Relaxed structures: Cd5Hg2Se7

One point defect at a time was put into Cd5Hg2Se7: Hg-on-Se antisite (site 5 of 7); Hg-on-Cd antisite (site 3 of 5); Hg vacancy (site 1 of 2). The perfect cell has 28 atoms. Its lattice was held, and the atoms relaxed.

Cd5Hg2Se7 (P1), relaxed in r2SCAN:
28
Lattice="0 -8.7053 0 9.459 -2.1763 0.004 -3.9785 4.3526 9.8737" pbc="T T T"
Cd 0.002 -4.352 0.01
Cd 0.002 0 0.01
Se 7.974 -8.705 0.339
Se 7.974 -4.352 0.339
Cd 3.477 -6.529 1.408
Cd 3.477 -2.176 1.408
Se 1.994 -4.353 1.762
Se 1.994 0 1.762
Hg 6.967 -8.706 2.82
Hg 6.967 -4.353 2.82
Se 5.453 -6.529 3.185
Se 5.453 -2.177 3.185
Cd 1.005 -4.352 4.228
Cd 1.005 0 4.228
Se -0.475 -6.529 4.576
Se -0.475 -2.176 4.576
Cd 4.474 -6.529 5.652
Cd 4.474 -2.176 5.652
Se 2.987 -4.352 5.998
Se 2.987 0 5.998
Hg -1.484 -2.177 7.053
Hg -1.484 2.175 7.053
Se 6.458 -6.53 7.415
Se 6.458 -2.177 7.415
Cd 1.995 -4.352 8.462
Cd 1.995 0 8.462
Se 0.52 -2.176 8.832
Se 0.52 2.177 8.832

Cd5Hg2Se7 (P1), relaxed in PBEsol:
28
Lattice="0 -8.637 0 9.3731 -2.1593 0.0033 -3.9431 4.3185 9.794" pbc="T T T"
Cd 0.001 -4.318 0.005
Cd 0.001 0 0.005
Se 7.902 -8.636 0.338
Se 7.902 -4.318 0.338
Cd 3.445 -6.478 1.397
Cd 3.445 -2.16 1.397
Se 1.975 -4.319 1.745
Se 1.975 0 1.745
Hg 6.903 -8.638 2.798
Hg 6.903 -4.319 2.798
Se 5.405 -6.478 3.159
Se 5.405 -2.159 3.159
Cd 0.996 -4.318 4.192
Cd 0.996 0 4.192
Se -0.472 -6.477 4.54
Se -0.472 -2.159 4.54
Cd 4.43 -6.477 5.606
Cd 4.43 -2.159 5.606
Se 2.959 -4.318 5.95
Se 2.959 0 5.95
Hg -1.471 -2.16 6.998
Hg -1.471 2.158 6.998
Se 6.4 -6.478 7.352
Se 6.4 -2.16 7.352
Cd 1.978 -4.318 8.395
Cd 1.978 0 8.395
Se 0.514 -2.159 8.76
Se 0.514 2.16 8.76

Cd5Hg2Se7 (P1), relaxed in r2SCAN+D3(BJ)-ATM:
28
Lattice="0 -8.6689 0 9.4192 -2.1672 0.0047 -3.9611 4.3344 9.8333" pbc="T T T"
Cd 0.002 -4.334 0.01
Cd 0.002 0 0.01
Se 7.941 -8.668 0.338
Se 7.941 -4.334 0.338
Cd 3.462 -6.502 1.402
Cd 3.462 -2.167 1.402
Se 1.986 -4.334 1.755
Se 1.986 0 1.755
Hg 6.937 -8.67 2.809
Hg 6.937 -4.335 2.809
Se 5.43 -6.502 3.172
Se 5.43 -2.168 3.172
Cd 1.001 -4.334 4.211
Cd 1.001 0 4.211
Se -0.473 -6.501 4.557
Se -0.473 -2.167 4.557
Cd 4.456 -6.501 5.63
Cd 4.456 -2.167 5.63
Se 2.975 -4.334 5.974
Se 2.975 0 5.974
Hg -1.477 -2.168 7.024
Hg -1.477 2.166 7.024
Se 6.431 -6.502 7.385
Se 6.431 -2.168 7.385
Cd 1.987 -4.334 8.427
Cd 1.987 0 8.427
Se 0.518 -2.167 8.796
Se 0.518 2.168 8.796

A neutral Hg-on-Se antisite (site 5 of 7) in Cd5Hg2Se7 (P1), 28-atom cell, relaxed in r2SCAN:
28
Lattice="0 -8.7053 0 9.459 -2.1763 0.004 -3.9785 4.3526 9.8737" pbc="T T T"
Se 7.978 -8.712 0.352
Se 7.859 -4.442 0.398
Hg 1.774 -0.71 1.22
Cd 3.839 -2.718 1.257
Se 1.925 -4.385 1.808
Cd 3.054 -6.819 2.039
Hg 7.02 -8.607 2.882
Hg 7.092 -4.313 3.084
Se 5.485 -6.434 3.18
Se 5.48 -2.117 3.189
Cd 1.46 0.556 3.99
Cd 0.942 -4.142 4.295
Se -0.207 -1.767 4.541
Se -0.463 -6.368 4.638
Cd 4.493 -6.508 5.638
Cd 4.44 -2.181 5.641
Se 2.953 -4.336 6.047
Se 3.03 0.007 6.113
Hg -1.147 -1.964 7.029
Hg -1.64 2.237 7.072
Se -2.912 -4.16 7.298
Se 6.47 -2.185 7.379
Cd 1.938 -4.3 8.521
Cd 1.891 -0.233 8.507
Se 0.57 2.098 8.688
Se 0.335 -2.29 9.175
Cd 5.045 2.077 9.411
Cd 5.493 -2.161 9.834

A neutral Hg-on-Se antisite (site 5 of 7) in Cd5Hg2Se7 (P1), 28-atom cell, relaxed in PBEsol:
28
Lattice="0 -8.637 0 9.3731 -2.1593 0.0033 -3.9431 4.3185 9.794" pbc="T T T"
Se 7.909 -8.633 0.353
Se 7.807 -4.398 0.384
Cd 3.777 -2.663 1.236
Hg 1.738 -0.702 1.323
Se 1.912 -4.361 1.792
Cd 3.041 -6.768 1.99
Hg 6.917 -8.56 2.847
Hg 7.042 -4.292 3.008
Se 5.423 -6.393 3.162
Se 5.432 -2.124 3.154
Cd 1.414 0.554 3.976
Cd 0.938 -4.087 4.254
Se -0.22 -1.747 4.517
Se -0.463 -6.301 4.571
Cd 4.452 -6.455 5.609
Cd 4.396 -2.157 5.583
Se 2.928 -4.3 5.995
Se 2.988 0.011 6.05
Hg -1.193 -1.991 6.984
Hg -1.57 2.185 6.999
Se -2.865 -4.164 7.241
Se 6.406 -2.166 7.31
Cd 1.934 -4.246 8.447
Cd 1.872 -0.225 8.443
Se 0.581 2.096 8.612
Se 0.33 -2.266 9.107
Cd 5.044 2.085 9.364
Cd -3.921 0.017 9.747

A neutral Hg-on-Se antisite (site 5 of 7) in Cd5Hg2Se7 (P1), 28-atom cell, relaxed in r2SCAN+D3(BJ)-ATM:
28
Lattice="0 -8.6689 0 9.4192 -2.1672 0.0047 -3.9611 4.3344 9.8333" pbc="T T T"
Se 7.951 -8.676 0.357
Se 7.823 -4.423 0.403
Cd 3.827 -2.708 1.247
Hg 1.758 -0.72 1.217
Se 1.921 -4.372 1.799
Cd 3.03 -6.804 2.03
Hg 6.996 -8.56 2.878
Hg 7.057 -4.285 3.075
Se 5.456 -6.401 3.158
Se 5.456 -2.095 3.174
Cd 1.452 0.541 3.971
Cd 0.938 -4.124 4.276
Se -0.199 -1.751 4.518
Se -0.457 -6.343 4.626
Cd 4.472 -6.483 5.611
Cd 4.42 -2.173 5.615
Se 2.939 -4.319 6.025
Se 3.016 0.005 6.095
Hg -1.127 -1.949 7
Hg -1.64 2.234 7.049
Se -2.895 -4.127 7.258
Se 6.444 -2.177 7.347
Cd 1.937 -4.283 8.493
Cd 1.879 -0.242 8.478
Se 0.571 2.087 8.644
Se 0.329 -2.291 9.151
Cd 5.026 2.067 9.365
Cd 5.473 -2.149 9.794

A neutral Hg-on-Cd antisite (site 3 of 5) in Cd5Hg2Se7 (P1), 28-atom cell, relaxed in r2SCAN:
28
Lattice="0 -8.7053 0 9.459 -2.1763 0.004 -3.9785 4.3526 9.8737" pbc="T T T"
Cd 0.005 -8.7 0.009
Cd 0.006 -4.357 0.008
Se 7.974 -8.705 0.338
Se 7.992 -4.352 0.355
Cd 3.478 -6.528 1.413
Cd 3.475 -2.177 1.411
Se 1.995 -4.353 1.764
Se 1.994 0.001 1.763
Hg 6.965 -8.707 2.819
Hg 6.971 -4.353 2.827
Se 5.456 -6.528 3.184
Se 5.454 -2.178 3.182
Cd 1.003 -4.353 4.228
Cd 0.998 0.001 4.227
Se -0.478 -6.528 4.575
Se -0.474 -2.177 4.583
Cd 4.473 -6.525 5.649
Cd 4.476 -2.18 5.65
Se 2.986 -4.352 5.996
Se 2.994 0 5.977
Hg -1.489 -2.178 7.056
Hg -1.489 2.176 7.05
Se 6.452 -6.53 7.413
Se 6.456 -2.177 7.413
Cd 2 -4.353 8.459
Hg 2.002 0.001 8.463
Se 0.509 -2.188 8.834
Se 0.507 2.189 8.831

A neutral Hg-on-Cd antisite (site 3 of 5) in Cd5Hg2Se7 (P1), 28-atom cell, relaxed in PBEsol:
28
Lattice="0 -8.637 0 9.3731 -2.1593 0.0033 -3.9431 4.3185 9.794" pbc="T T T"
Cd 0.004 -8.632 0.005
Cd 0.006 -4.323 0.005
Se 7.902 -8.636 0.337
Se 7.919 -4.318 0.354
Cd 3.446 -6.477 1.402
Cd 3.444 -2.16 1.4
Se 1.977 -4.319 1.749
Se 1.976 0.001 1.747
Hg 6.903 -8.638 2.796
Hg 6.909 -4.319 2.805
Se 5.409 -6.477 3.157
Se 5.408 -2.161 3.156
Cd 0.994 -4.319 4.193
Cd 0.99 0.001 4.19
Se -0.474 -6.477 4.541
Se -0.47 -2.159 4.548
Cd 4.429 -6.474 5.6
Cd 4.433 -2.162 5.601
Se 2.958 -4.317 5.949
Se 2.965 0 5.932
Hg -1.478 -2.162 7
Hg -1.477 2.159 6.995
Se 6.394 -6.479 7.35
Se 6.399 -2.16 7.35
Cd 1.98 -4.319 8.393
Hg 1.985 0 8.396
Se 0.503 -2.169 8.762
Se 0.502 2.17 8.76

A neutral Hg-on-Cd antisite (site 3 of 5) in Cd5Hg2Se7 (P1), 28-atom cell, relaxed in r2SCAN+D3(BJ)-ATM:
28
Lattice="0 -8.6689 0 9.4192 -2.1672 0.0047 -3.9611 4.3344 9.8333" pbc="T T T"
Cd 0.005 -8.663 0.009
Cd 0.006 -4.339 0.008
Se 7.94 -8.668 0.337
Se 7.959 -4.334 0.354
Cd 3.464 -6.5 1.408
Cd 3.461 -2.168 1.405
Se 1.986 -4.335 1.756
Se 1.986 0.001 1.756
Hg 6.936 -8.671 2.808
Hg 6.942 -4.335 2.816
Se 5.433 -6.501 3.171
Se 5.431 -2.169 3.169
Cd 0.999 -4.335 4.211
Cd 0.994 0.001 4.209
Se -0.476 -6.5 4.556
Se -0.471 -2.167 4.564
Cd 4.455 -6.497 5.627
Cd 4.458 -2.171 5.627
Se 2.974 -4.333 5.971
Se 2.982 0 5.953
Hg -1.482 -2.17 7.028
Hg -1.482 2.167 7.021
Se 6.425 -6.503 7.384
Se 6.43 -2.168 7.384
Cd 1.992 -4.335 8.424
Hg 1.995 0.001 8.429
Se 0.508 -2.179 8.798
Se 0.506 2.18 8.796

A neutral Hg vacancy (site 1 of 2) in Cd5Hg2Se7 (P1), 28-atom cell, relaxed in r2SCAN:
27
Lattice="0 -8.7053 0 9.459 -2.1763 0.004 -3.9785 4.3526 9.8737" pbc="T T T"
Cd 9.408 -10.817 0.034
Cd 9.423 -6.604 0.035
Se 7.984 -4.359 0.395
Se 7.92 -8.706 0.505
Cd 3.546 -6.535 1.473
Cd 3.529 -2.172 1.48
Se 2.011 -4.356 1.78
Se 1.989 0.004 1.772
Hg 6.723 -4.359 2.871
Se 5.579 -2.023 3.144
Se 5.584 -6.694 3.152
Cd 0.947 -4.418 4.254
Cd 0.942 0.084 4.25
Se -0.644 -6.517 4.431
Se -0.507 -2.17 4.543
Cd 4.509 -2.176 5.549
Cd 4.518 -6.536 5.563
Se 3.003 -4.36 5.983
Se 2.984 0.001 5.991
Hg -1.369 2.178 6.929
Hg -1.501 -2.171 7.015
Se 6.458 -6.549 7.425
Se 6.454 -2.15 7.421
Cd 2.095 -4.347 8.513
Cd 2.024 -0.005 8.49
Se 0.514 -2.189 8.825
Se 0.524 2.188 8.838

A neutral Hg vacancy (site 1 of 2) in Cd5Hg2Se7 (P1), 28-atom cell, relaxed in PBEsol:
27
Lattice="0 -8.637 0 9.3731 -2.1593 0.0033 -3.9431 4.3185 9.794" pbc="T T T"
Cd 9.318 -10.723 0.03
Cd 9.333 -6.563 0.033
Se 7.914 -4.325 0.394
Se 7.832 -8.638 0.547
Cd 3.525 -6.482 1.472
Cd 3.507 -2.158 1.472
Se 1.994 -4.324 1.768
Se 1.973 0.004 1.756
Hg 6.674 -4.323 2.849
Se 5.561 -6.661 3.122
Se 5.552 -1.987 3.111
Cd 0.932 -4.395 4.221
Cd 0.927 0.094 4.212
Se -0.672 -6.466 4.377
Se -0.503 -2.153 4.506
Cd 4.477 -6.482 5.502
Cd 4.464 -2.161 5.487
Se 2.974 -4.326 5.935
Se 2.955 0.003 5.936
Hg -1.377 2.16 6.876
Hg -1.483 -2.153 6.965
Se 6.395 -6.493 7.363
Se 6.388 -2.137 7.358
Cd 2.007 -0.002 8.42
Cd 2.086 -4.315 8.451
Se 0.512 -2.172 8.757
Se 0.514 2.172 8.76

A neutral Hg vacancy (site 1 of 2) in Cd5Hg2Se7 (P1), 28-atom cell, relaxed in r2SCAN+D3(BJ)-ATM:
27
Lattice="0 -8.6689 0 9.4192 -2.1672 0.0047 -3.9611 4.3344 9.8333" pbc="T T T"
Cd 9.361 -10.769 0.041
Cd 9.384 -6.58 0.048
Se 7.949 -4.343 0.401
Se 7.875 -8.668 0.537
Cd 3.546 -6.512 1.472
Cd 3.526 -2.16 1.476
Se 2.015 -4.34 1.778
Se 1.983 0.004 1.766
Hg 6.663 -4.34 2.867
Se 5.59 -6.696 3.133
Se 5.581 -1.987 3.125
Cd 0.937 -4.403 4.238
Cd 0.925 0.088 4.23
Se -0.669 -6.487 4.394
Se -0.512 -2.162 4.521
Cd 4.506 -6.512 5.528
Cd 4.493 -2.163 5.515
Se 2.996 -4.343 5.954
Se 2.966 0.003 5.959
Hg -1.367 2.168 6.896
Hg -1.494 -2.161 6.987
Se 6.426 -6.52 7.401
Se 6.42 -2.141 7.396
Cd 2.098 -4.329 8.48
Cd 2.022 -0.005 8.454
Se 0.515 -2.181 8.787
Se 0.522 2.18 8.795
